Crystal record: In8P7Sb (P-4m2)

This crystal was built from In8As7Sb (P-4m2; itself made from InAs by substitution) by replacing As by P.

We optimised the atoms and lattice with plane-wave r2SCAN in our DFT code, keeping the symmetry. We then ran G0W0@HSE06 (VASP) on the result. For comparison we relaxed it with PBEsol (our DFT code).

Computing times, on virtual CPUs of a shared AMD EPYC server
Method | k-points | One run
r2SCAN (our DFT code) | 3×3×4 | 65 s on 1 CPU
r2SCAN (VASP) | 3×3×4 | not given
PBEsol (our DFT code) | 3×3×4 | 37 s on 1 CPU
r2SCAN+SOC (our DFT code) | 3×3×4 | 2 min on 2 CPUs
TASK (VASP) | 3×3×4 | not given
HISS+SOC (our DFT code) | 2×2×3 | 2.6 min on 8 CPUs
HSE06 (VASP) | 2×2×3 | not given
HSE06 (our DFT code) | 2×2×3 | 59 s on 2 CPUs
G0W0@HSE06 (VASP) | 2×2×2 | not given
evGW0@r2SCAN (VASP) | 2×2×2 | not given
One run is the wall time to compute the 16-atom cell from scratch, at fixed geometry with those k-points, plus any analysis of its bands, orbitals and charges, which differs between methods. Semilocal runs correct the energies, forces and stresses of HISS+SOC (our DFT code), HSE06 (VASP) and HSE06 (our DFT code) for a coarse k-mesh, and a single run's time leaves them out.

The G0W0@HSE06 gap is rough, as its basis and k-mesh aren't fully converged. Spin-orbit coupling is left out of the properties listed below, though the crystal holds Sb. The formation energy's elemental references include orthorhombic P.

The crystal is tetragonal (P-4m2). Its primitive cell in POSCAR format:
In8P7Sb
1.0
-8.4729 0 0
0 -8.4729 0
0 0 5.9748
P In Sb
7 8 1
Direct
0 0 0
0.2445 0.7555 0.5
0.7555 0.2445 0.5
0.5 0 0.0003
0.7555 0.7555 0.5
0 0.5 0.9997
0.2445 0.2445 0.5
0.2472 0 0.756
0.5 0.7646 0.2684
0.7646 0.5 0.7316
0 0.2472 0.244
0.7528 0 0.756
0 0.7528 0.244
0.2354 0.5 0.7316
0.5 0.2354 0.2684
0.5 0.5 0

At 0 K, PBEsol finds no imaginary vibration at the zone centre.

Property | Method and value
Band gap (eV) | r2SCAN gives 0.68, G0W0@HSE06 gives 1.08, PBEsol gives 0.25
Formation energy (eV/atom) | r2SCAN gives −0.337, PBEsol gives −0.171
Volume per atom (Å³) | r2SCAN gives 26.81, PBEsol gives 26.41
Bulk modulus (GPa) | r2SCAN gives 64, PBEsol gives 63

In r2SCAN the gap is direct; the conduction edge is mainly In s and P s. The self-consistent evGW0@r2SCAN in the program VASP gives a band gap of 0.95 eV.